Cubic Li2LaGa from first principles

Li2LaGa was derived from Li2LuIn (Fm-3m) by replacing Lu by La, then replacing In by Ga.

The geometry is from PBE (VASP, 520 eV cutoff) under symmetry constraints. Values from the machine-learned potential MACE-MPA-0 and RPBE+D3 (GPAW) follow a separate relaxation.

Computing times, on virtual CPUs of a shared server
Method | k-points | One run
PBE (VASP) | 8×8×8 | not given
RPBE+D3 (GPAW) | 8×8×8 | 28 s on 2 CPUs
r2SCAN (GPAW) | 8×8×8 | 79 s on 2 CPUs
MACE-MPA-0 | n/a | under 1 s on 1 CPU
One run is the wall time to compute the 4-atom cell from scratch, at fixed geometry with those k-points, plus any analysis of its bands, orbitals and charges, which differs between methods.

The density of states is a broadened average over interpolated bands, and can be 20% or more from the value at the Fermi level itself. The orbitals' densities at the program's own Fermi level add up to more than the PBE density of states. Two such values in three are over 10% too low, and some by half. The Fermi velocity is from interpolated bands, which at times puts it 10 to 20% too low.

Formation energy (eV/atom): PBE gives −0.276, MACE-MPA-0 gives −0.270, RPBE+D3 gives −0.378
Volume per atom (Å³): PBE gives 20.47, MACE-MPA-0 gives 20.28, RPBE+D3 gives 21.05
Bulk modulus (GPa): PBE gives 41, MACE-MPA-0 gives 52, RPBE+D3 gives 36
Density of states at E_F (states/eV per atom): PBE gives 0.29, RPBE+D3 gives 0.30
Shear modulus (GPa): PBE gives 23, MACE-MPA-0 gives 27, RPBE+D3 gives 22
Debye temperature from elasticity (K): PBE gives 275, MACE-MPA-0 gives 298, RPBE+D3 gives 266
Highest phonon at Γ (cm⁻¹): PBE gives 318, MACE-MPA-0 gives 303, RPBE+D3 gives 308
Mean Fermi velocity (10⁵ m/s): PBE gives 3.6, RPBE+D3 gives 3.6

It has no band gap in PBE.

At 0 K, PBE finds no imaginary vibration at the zone centre.

The crystal is cubic (Fm-3m). Its primitive cell in POSCAR format:
Li2LaGa
1.0
0 3.4463 3.4463
3.4463 0 3.4463
3.4463 3.4463 0
Li Ga La
2 1 1
Direct
0.25 0.25 0.25
0.75 0.75 0.75
0.5 0.5 0.5
0 0 0